Tetragonal CrTi5ZrN7 from first principles

The starting structure is that of TiN (Fm-3m), with 1/7 of the Ti replaced by Zr and 1/7 of the Ti replaced by Cr in one ordered arrangement.

How was it computed?
The geometry is from PBEsol (420 eV cutoff) under symmetry constraints. Values from the machine-learned potential MACE-MPA-0 follow a separate relaxation.

Computing times, on virtual CPUs of a shared Intel Xeon (Granite Rapids) server
Method | k-points | One run
PBEsol | 11×11×11 | 2.6 min on 8 CPUs
r2SCAN | 11×11×11 | 2.4 min on 8 CPUs
MACE-MPA-0 | n/a | under 1 s on 1 CPU
One run is the wall time to compute the 14-atom cell from scratch, at fixed geometry with those k-points, plus any analysis of its bands, orbitals and charges, which differs between methods.

The density of states is a broadened average over interpolated bands, and can be 20% or more from the value at the Fermi level itself. Bulk CrTi5ZrN7 was computed with parallel spins. At its relaxed geometry under PBEsol, one antiparallel start ends about 140 meV per magnetic atom higher, and no other order was tried. The k-mesh alone can make changes of about 3% in the density of states, so its trend here is hardly resolved.

What does the calculation predict?
Formation energy (eV/atom): PBEsol gives −1.684, MACE-MPA-0 gives −1.543
Spin moment per atom (μB): PBEsol gives 0.15
Volume per atom (Å³): PBEsol gives 9.63, MACE-MPA-0 gives 9.97
Bulk modulus (GPa): MACE-MPA-0 gives 228
Density of states within 0.4 eV of E_F (states/eV per atom): PBEsol gives 0.42

It has no band gap in PBEsol, and the states at the Fermi level are mainly Ti d.

What is known of its stability?
At 0 K, MACE-MPA-0 finds no imaginary vibration in a supercell of 56 atoms.

Where are the atoms?
The crystal is tetragonal (I4mm). Its primitive cell in extended XYZ format, in Å:
14
Lattice="0 3.0169 0 0 0 3.0169 14.8117 1.5085 -1.5085" pbc="T T T"
N 2.041 3.017 0
N 4.133 1.508 1.508
N 6.368 3.017 0
N 8.608 1.508 1.508
N 10.643 3.017 0
N 12.679 1.508 1.508
N 14.763 3.017 0
Ti 14.778 1.508 1.508
Ti 2.047 1.508 1.508
Ti 4.097 3.017 0
Ti 8.681 3.017 0
Ti 12.652 3.017 0
Cr 10.646 1.508 1.508
Zr 6.358 1.508 1.508